Relaxed structures: MnV2O4

In MnV2O4, every V atom was replaced by Al, Ti or Fe. Each began in the structure of MnV2O4, and the atoms and the lattice relaxed within its symmetry.

MnV2O4 (Fd-3m), spin-polarized, relaxed in r2SCAN (VASP):
{"group": "Fd-3m", "origin": 2, "cell": {"a": 8.471}, "sites": [["Mn", "8b", 0.125, 0.125, 0.625], ["O", "32e", 0.0119, 0.0119, 0.2381], ["V", "16c", 0, 0, 0]]}

MnAl2O4 (Fd-3m), spin-polarized, not the ground state, relaxed in PBEsol (GPAW):
{"group": "Fd-3m", "origin": 2, "cell": {"a": 8.225}, "sites": [["Al", "16c", 0, 0, 0], ["Mn", "8b", 0.125, 0.125, 0.625], ["O", "32e", 0.0159, 0.0159, 0.2341]]}

MnTi2O4 (Fd-3m), spin-polarized, relaxed in r2SCAN (VASP):
{"group": "Fd-3m", "origin": 2, "cell": {"a": 8.567}, "sites": [["Mn", "8b", 0.125, 0.125, 0.625], ["O", "32e", 0.0104, 0.0104, 0.2396], ["Ti", "16c", 0, 0, 0]]}

MnTi2O4 (Fd-3m), spin-polarized, relaxed in PBEsol (GPAW):
{"group": "Fd-3m", "origin": 2, "cell": {"a": 8.485}, "sites": [["Mn", "8b", 0.125, 0.125, 0.625], ["O", "32e", 0.01, 0.01, 0.24], ["Ti", "16c", 0, 0, 0]]}

MnFe2O4 (Fd-3m), spin-polarized, relaxed in r2SCAN (VASP):
{"group": "Fd-3m", "origin": 2, "cell": {"a": 8.455}, "sites": [["Fe", "16c", 0, 0, 0], ["Mn", "8b", 0.125, 0.125, 0.625], ["O", "32e", 0.009, 0.009, 0.241]]}

MnFe2O4 (Fd-3m), spin-polarized, relaxed in PBEsol (GPAW):
{"group": "Fd-3m", "origin": 2, "cell": {"a": 8.352}, "sites": [["Fe", "16c", 0, 0, 0], ["Mn", "8b", 0.125, 0.125, 0.625], ["O", "32e", 0.0045, 0.0045, 0.2455]]}

MnAl2O4 (Fd-3m), held on the lattice of MnV2O4, spin-polarized, relaxed in r2SCAN (VASP):
{"group": "Fd-3m", "origin": 2, "cell": {"a": 8.471}, "sites": [["Al", "16c", 0, 0, 0], ["Mn", "8b", 0.125, 0.125, 0.625], ["O", "32e", 0.0173, 0.0173, 0.2327]]}

MnAl2O4 (Fd-3m), held on the lattice of MnV2O4, spin-polarized, relaxed in PBEsol (GPAW):
{"group": "Fd-3m", "origin": 2, "cell": {"a": 8.399}, "sites": [["Al", "16c", 0, 0, 0], ["Mn", "8b", 0.125, 0.125, 0.625], ["O", "32e", 0.0164, 0.0164, 0.2336]]}
